Relaxed structures: NbRu3

In NbRu3, one Ru atom in 24 was replaced by Ni, Ag or Ir. All runs used one cell of 32 atoms, in which the atoms and the lattice relaxed.

Ni substituting for Ru in NbRu3 (Pm-3m), 1 in 24, relaxed in r2SCAN:
{"group": "P4/mmm", "cell": {"a": 7.731, "c": 7.718}, "sites": [["Nb", "4j", 0.2497, 0.2497, 0], ["Nb", "4k", 0.2499, 0.2499, 0.5], ["Ni", "1a", 0, 0, 0], ["Ru", "1b", 0, 0, 0.5], ["Ru", "1c", 0.5, 0.5, 0], ["Ru", "1d", 0.5, 0.5, 0.5], ["Ru", "2e", 0, 0.5, 0.5], ["Ru", "2f", 0, 0.5, 0], ["Ru", "8s", 0, 0.2471, 0.2483], ["Ru", "8t", 0.2496, 0.5, 0.2493]]}

Ni substituting for Ru in NbRu3 (Pm-3m), 1 in 24, relaxed in PBEsol:
{"group": "P4/mmm", "cell": {"a": 7.692, "c": 7.676}, "sites": [["Nb", "4j", 0.2495, 0.2495, 0], ["Nb", "4k", 0.25, 0.25, 0.5], ["Ni", "1a", 0, 0, 0], ["Ru", "1b", 0, 0, 0.5], ["Ru", "1c", 0.5, 0.5, 0], ["Ru", "1d", 0.5, 0.5, 0.5], ["Ru", "2e", 0, 0.5, 0.5], ["Ru", "2f", 0, 0.5, 0], ["Ru", "8s", 0, 0.2474, 0.2486], ["Ru", "8t", 0.2497, 0.5, 0.2492]]}

Ni substituting for Ru in NbRu3 (Pm-3m), 1 in 24, relaxed in HSE06:
{"group": "P4/mmm", "cell": {"a": 7.682, "c": 7.674}, "sites": [["Nb", "4j", 0.251, 0.251, 0], ["Nb", "4k", 0.2497, 0.2497, 0.5], ["Ni", "1a", 0, 0, 0], ["Ru", "1b", 0, 0, 0.5], ["Ru", "1c", 0.5, 0.5, 0], ["Ru", "1d", 0.5, 0.5, 0.5], ["Ru", "2e", 0, 0.5, 0.5], ["Ru", "2f", 0, 0.5, 0], ["Ru", "8s", 0, 0.2469, 0.2485], ["Ru", "8t", 0.2489, 0.5, 0.2495]]}

Ag substituting for Ru in NbRu3 (Pm-3m), 1 in 24, relaxed in r2SCAN:
{"group": "P4/mmm", "cell": {"a": 7.77, "c": 7.731}, "sites": [["Ag", "1a", 0, 0, 0], ["Nb", "4j", 0.2568, 0.2568, 0], ["Nb", "4k", 0.2495, 0.2495, 0.5], ["Ru", "1b", 0, 0, 0.5], ["Ru", "1c", 0.5, 0.5, 0], ["Ru", "1d", 0.5, 0.5, 0.5], ["Ru", "2e", 0, 0.5, 0.5], ["Ru", "2f", 0, 0.5, 0], ["Ru", "8s", 0, 0.2522, 0.2531], ["Ru", "8t", 0.2497, 0.5, 0.2502]]}

Ag substituting for Ru in NbRu3 (Pm-3m), 1 in 24, relaxed in PBEsol:
{"group": "P4/mmm", "cell": {"a": 7.728, "c": 7.69}, "sites": [["Ag", "1a", 0, 0, 0], ["Nb", "4j", 0.2562, 0.2562, 0], ["Nb", "4k", 0.2496, 0.2496, 0.5], ["Ru", "1b", 0, 0, 0.5], ["Ru", "1c", 0.5, 0.5, 0], ["Ru", "1d", 0.5, 0.5, 0.5], ["Ru", "2e", 0, 0.5, 0.5], ["Ru", "2f", 0, 0.5, 0], ["Ru", "8s", 0, 0.252, 0.2529], ["Ru", "8t", 0.2497, 0.5, 0.25]]}

Ag substituting for Ru in NbRu3 (Pm-3m), 1 in 24, relaxed in HSE06:
{"group": "P4/mmm", "cell": {"a": 7.724, "c": 7.685}, "sites": [["Ag", "1a", 0, 0, 0], ["Nb", "4j", 0.2583, 0.2583, 0], ["Nb", "4k", 0.2486, 0.2486, 0.5], ["Ru", "1b", 0, 0, 0.5], ["Ru", "1c", 0.5, 0.5, 0], ["Ru", "1d", 0.5, 0.5, 0.5], ["Ru", "2e", 0, 0.5, 0.5], ["Ru", "2f", 0, 0.5, 0], ["Ru", "8s", 0, 0.2525, 0.2532], ["Ru", "8t", 0.2492, 0.5, 0.2506]]}

Ir substituting for Ru in NbRu3 (Pm-3m), 1 in 24, relaxed in r2SCAN:
{"group": "P4/mmm", "cell": {"a": 7.745, "c": 7.745}, "sites": [["Ir", "1a", 0, 0, 0], ["Nb", "4j", 0.2512, 0.2512, 0], ["Nb", "4k", 0.2496, 0.2496, 0.5], ["Ru", "1b", 0, 0, 0.5], ["Ru", "1c", 0.5, 0.5, 0], ["Ru", "1d", 0.5, 0.5, 0.5], ["Ru", "2e", 0, 0.5, 0.5], ["Ru", "2f", 0, 0.5, 0], ["Ru", "8s", 0, 0.2504, 0.2501], ["Ru", "8t", 0.2498, 0.5, 0.2501]]}

Ir substituting for Ru in NbRu3 (Pm-3m), 1 in 24, relaxed in PBEsol:
{"group": "P4/mmm", "cell": {"a": 7.707, "c": 7.702}, "sites": [["Ir", "1a", 0, 0, 0], ["Nb", "4j", 0.2511, 0.2511, 0], ["Nb", "4k", 0.2497, 0.2497, 0.5], ["Ru", "1b", 0, 0, 0.5], ["Ru", "1c", 0.5, 0.5, 0], ["Ru", "1d", 0.5, 0.5, 0.5], ["Ru", "2e", 0, 0.5, 0.5], ["Ru", "2f", 0, 0.5, 0], ["Ru", "8s", 0, 0.2505, 0.2501], ["Ru", "8t", 0.2499, 0.5, 0.2502]]}

Ir substituting for Ru in NbRu3 (Pm-3m), 1 in 24, relaxed in HSE06:
{"group": "P4/mmm", "cell": {"a": 7.697, "c": 7.698}, "sites": [["Ir", "1a", 0, 0, 0], ["Nb", "4j", 0.2514, 0.2514, 0], ["Nb", "4k", 0.2496, 0.2496, 0.5], ["Ru", "1b", 0, 0, 0.5], ["Ru", "1c", 0.5, 0.5, 0], ["Ru", "1d", 0.5, 0.5, 0.5], ["Ru", "2e", 0, 0.5, 0.5], ["Ru", "2f", 0, 0.5, 0], ["Ru", "8s", 0, 0.2504, 0.2503], ["Ru", "8t", 0.2498, 0.5, 0.2501]]}
